Relaxed structures: AuCu

In AuCu, every Au atom was replaced by Pd, Ag or Cd. Each began in the structure of AuCu, and the atoms and the lattice relaxed within its symmetry.

AuCu (P4/mmm), relaxed in N12 (VASP):
{"group": "P4/mmm", "cell": {"a": 2.807, "c": 3.682}, "sites": [["Au", "1d", 0.5, 0.5, 0.5], ["Cu", "1a", 0, 0, 0]]}

AuCu (P4/mmm), relaxed in HISS+SOC (our DFT code):
{"group": "P4/mmm", "cell": {"a": 2.78, "c": 3.797}, "sites": [["Au", "1d", 0.5, 0.5, 0.5], ["Cu", "1a", 0, 0, 0]]}

PdCu (P4/mmm), relaxed in AM05 (VASP):
{"group": "P4/mmm", "cell": {"a": 2.957, "c": 2.966}, "sites": [["Cu", "1a", 0, 0, 0], ["Pd", "1d", 0.5, 0.5, 0.5]]}

PdCu (P4/mmm), relaxed in HSE06 (our DFT code):
{"group": "P4/mmm", "cell": {"a": 2.997, "c": 3.01}, "sites": [["Cu", "1a", 0, 0, 0], ["Pd", "1d", 0.5, 0.5, 0.5]]}

PdCu (P4/mmm), relaxed in HISS+SOC (our DFT code):
{"group": "P4/mmm", "cell": {"a": 3.0, "c": 3.001}, "sites": [["Cu", "1a", 0, 0, 0], ["Pd", "1d", 0.5, 0.5, 0.5]]}

AgCu (P4/mmm), unstable to distortion according to a learned potential, relaxed in AM05 (VASP):
{"group": "P4/mmm", "cell": {"a": 2.746, "c": 3.726}, "sites": [["Ag", "1d", 0.5, 0.5, 0.5], ["Cu", "1a", 0, 0, 0]]}

AgCu (P4/mmm), unstable to distortion according to a learned potential, relaxed in N12 (VASP):
{"group": "P4/mmm", "cell": {"a": 2.781, "c": 3.741}, "sites": [["Ag", "1d", 0.5, 0.5, 0.5], ["Cu", "1a", 0, 0, 0]]}

AgCu (P4/mmm), unstable to distortion according to a learned potential, relaxed in HSE06 (our DFT code):
{"group": "P4/mmm", "cell": {"a": 2.778, "c": 3.873}, "sites": [["Ag", "1d", 0.5, 0.5, 0.5], ["Cu", "1a", 0, 0, 0]]}

AgCu (P4/mmm), unstable to distortion according to a learned potential, relaxed in HISS+SOC (our DFT code):
{"group": "P4/mmm", "cell": {"a": 2.777, "c": 3.875}, "sites": [["Ag", "1d", 0.5, 0.5, 0.5], ["Cu", "1a", 0, 0, 0]]}

CdCu (P4/mmm), unstable to distortion according to a learned potential, relaxed in AM05 (VASP):
{"group": "P4/mmm", "cell": {"a": 3.17, "c": 3.073}, "sites": [["Cd", "1d", 0.5, 0.5, 0.5], ["Cu", "1a", 0, 0, 0]]}

CdCu (P4/mmm), unstable to distortion according to a learned potential, relaxed in N12 (VASP):
{"group": "P4/mmm", "cell": {"a": 3.198, "c": 3.1}, "sites": [["Cd", "1d", 0.5, 0.5, 0.5], ["Cu", "1a", 0, 0, 0]]}

CdCu (P4/mmm), unstable to distortion according to a learned potential, relaxed in HSE06 (our DFT code):
{"group": "P4/mmm", "cell": {"a": 3.156, "c": 3.255}, "sites": [["Cd", "1d", 0.5, 0.5, 0.5], ["Cu", "1a", 0, 0, 0]]}

CdCu (P4/mmm), unstable to distortion according to a learned potential, relaxed in HISS+SOC (our DFT code):
{"group": "P4/mmm", "cell": {"a": 3.147, "c": 3.244}, "sites": [["Cd", "1d", 0.5, 0.5, 0.5], ["Cu", "1a", 0, 0, 0]]}

PdCu (P4/mmm), held on the lattice of AuCu, relaxed in r2SCAN (our DFT code):
{"group": "P4/mmm", "cell": {"a": 2.807, "c": 3.688}, "sites": [["Cu", "1a", 0, 0, 0], ["Pd", "1d", 0.5, 0.5, 0.5]]}

PdCu (P4/mmm), held on the lattice of AuCu, relaxed in AM05 (VASP):
{"group": "P4/mmm", "cell": {"a": 2.775, "c": 3.677}, "sites": [["Cu", "1a", 0, 0, 0], ["Pd", "1d", 0.5, 0.5, 0.5]]}

PdCu (P4/mmm), held on the lattice of AuCu, relaxed in N12 (VASP):
{"group": "P4/mmm", "cell": {"a": 2.807, "c": 3.681}, "sites": [["Cu", "1a", 0, 0, 0], ["Pd", "1d", 0.5, 0.5, 0.5]]}

PdCu (P4/mmm), held on the lattice of AuCu, relaxed in HSE06 (our DFT code):
{"group": "P4/mmm", "cell": {"a": 2.795, "c": 3.794}, "sites": [["Cu", "1a", 0, 0, 0], ["Pd", "1d", 0.5, 0.5, 0.5]]}

PdCu (P4/mmm), held on the lattice of AuCu, relaxed in HISS+SOC (our DFT code):
{"group": "P4/mmm", "cell": {"a": 2.78, "c": 3.797}, "sites": [["Cu", "1a", 0, 0, 0], ["Pd", "1d", 0.5, 0.5, 0.5]]}
